Relaxed structures: RbTlSc2S4

In RbTlSc2S4, every S atom was replaced by Se or Te. Each began in the structure of RbTlSc2S4, and the atoms and the lattice relaxed within its symmetry.

RbTlSc2S4 (P-6m2), relaxed in GAM (VASP):
{"group": "P-6m2", "cell": {"a": 3.875, "c": 15.238}, "sites": [["Rb", "1e", "2/3", "1/3", 0], ["S", "2g", 0, 0, 0.1592], ["S", "2i", "2/3", "1/3", 0.3412], ["Sc", "2h", "1/3", "2/3", 0.2505], ["Tl", "1b", 0, 0, 0.5]]}

RbTlSc2S4 (P-6m2), relaxed in HSEsol (VASP):
{"group": "P-6m2", "cell": {"a": 3.775, "c": 14.875}, "sites": [["Rb", "1e", "2/3", "1/3", 0], ["S", "2g", 0, 0, 0.1592], ["S", "2i", "2/3", "1/3", 0.3469], ["Sc", "2h", "1/3", "2/3", 0.2531], ["Tl", "1b", 0, 0, 0.5]]}

RbTlSc2Se4 (P-6m2), relaxed in GAM (VASP):
{"group": "P-6m2", "cell": {"a": 4.083, "c": 15.921}, "sites": [["Rb", "1e", "2/3", "1/3", 0], ["Sc", "2h", "1/3", "2/3", 0.2517], ["Se", "2g", 0, 0, 0.1583], ["Se", "2i", "2/3", "1/3", 0.3448], ["Tl", "1b", 0, 0, 0.5]]}

RbTlSc2Se4 (P-6m2), relaxed in HSEsol (VASP):
{"group": "P-6m2", "cell": {"a": 3.936, "c": 15.425}, "sites": [["Rb", "1e", "2/3", "1/3", 0], ["Sc", "2h", "1/3", "2/3", 0.2542], ["Se", "2g", 0, 0, 0.1584], ["Se", "2i", "2/3", "1/3", 0.3502], ["Tl", "1b", 0, 0, 0.5]]}

RbTlSc2Te4 (P-6m2), relaxed in PBEsol (GPAW):
{"group": "P-6m2", "cell": {"a": 4.202, "c": 16.372}, "sites": [["Rb", "1e", "2/3", "1/3", 0], ["Sc", "2h", "1/3", "2/3", 0.2576], ["Te", "2g", 0, 0, 0.1587], ["Te", "2i", "2/3", "1/3", 0.3575], ["Tl", "1b", 0, 0, 0.5]]}

RbTlSc2Te4 (P-6m2), relaxed in r2SCAN (VASP):
{"group": "P-6m2", "cell": {"a": 4.29, "c": 16.633}, "sites": [["Rb", "1e", "2/3", "1/3", 0], ["Sc", "2h", "1/3", "2/3", 0.2561], ["Te", "2g", 0, 0, 0.1584], ["Te", "2i", "2/3", "1/3", 0.3543], ["Tl", "1b", 0, 0, 0.5]]}

RbTlSc2Te4 (P-6m2), relaxed in GAM (VASP):
{"group": "P-6m2", "cell": {"a": 4.4, "c": 16.978}, "sites": [["Rb", "1e", "2/3", "1/3", 0], ["Sc", "2h", "1/3", "2/3", 0.2535], ["Te", "2g", 0, 0, 0.158], ["Te", "2i", "2/3", "1/3", 0.3489], ["Tl", "1b", 0, 0, 0.5]]}

RbTlSc2Te4 (P-6m2), relaxed in HSEsol (VASP):
{"group": "P-6m2", "cell": {"a": 4.224, "c": 16.412}, "sites": [["Rb", "1e", "2/3", "1/3", 0], ["Sc", "2h", "1/3", "2/3", 0.2566], ["Te", "2g", 0, 0, 0.1583], ["Te", "2i", "2/3", "1/3", 0.3556], ["Tl", "1b", 0, 0, 0.5]]}

RbTlSc2Se4 (P-6m2), held on the lattice of RbTlSc2S4, relaxed in HSE06 (VASP):
{"group": "P-6m2", "cell": {"a": 3.82, "c": 15.055}, "sites": [["Rb", "1e", "2/3", "1/3", 0], ["Sc", "2h", "1/3", "2/3", 0.2533], ["Se", "2g", 0, 0, 0.1545], ["Se", "2i", "2/3", "1/3", 0.3526], ["Tl", "1b", 0, 0, 0.5]]}

RbTlSc2Se4 (P-6m2), held on the lattice of RbTlSc2S4, relaxed in PBEsol (GPAW):
{"group": "P-6m2", "cell": {"a": 3.767, "c": 14.835}, "sites": [["Rb", "1e", "2/3", "1/3", 0], ["Sc", "2h", "1/3", "2/3", 0.2541], ["Se", "2g", 0, 0, 0.154], ["Se", "2i", "2/3", "1/3", 0.3552], ["Tl", "1b", 0, 0, 0.5]]}

RbTlSc2Se4 (P-6m2), held on the lattice of RbTlSc2S4, relaxed in r2SCAN (VASP):
{"group": "P-6m2", "cell": {"a": 3.822, "c": 15.059}, "sites": [["Rb", "1e", "2/3", "1/3", 0], ["Sc", "2h", "1/3", "2/3", 0.2536], ["Se", "2g", 0, 0, 0.1545], ["Se", "2i", "2/3", "1/3", 0.3532], ["Tl", "1b", 0, 0, 0.5]]}

RbTlSc2Se4 (P-6m2), held on the lattice of RbTlSc2S4, relaxed in GAM (VASP):
{"group": "P-6m2", "cell": {"a": 3.875, "c": 15.239}, "sites": [["Rb", "1e", "2/3", "1/3", 0], ["Sc", "2h", "1/3", "2/3", 0.2515], ["Se", "2g", 0, 0, 0.1537], ["Se", "2i", "2/3", "1/3", 0.3496], ["Tl", "1b", 0, 0, 0.5]]}

RbTlSc2Se4 (P-6m2), held on the lattice of RbTlSc2S4, relaxed in HSEsol (VASP):
{"group": "P-6m2", "cell": {"a": 3.776, "c": 14.876}, "sites": [["Rb", "1e", "2/3", "1/3", 0], ["Sc", "2h", "1/3", "2/3", 0.2534], ["Se", "2g", 0, 0, 0.1539], ["Se", "2i", "2/3", "1/3", 0.3537], ["Tl", "1b", 0, 0, 0.5]]}
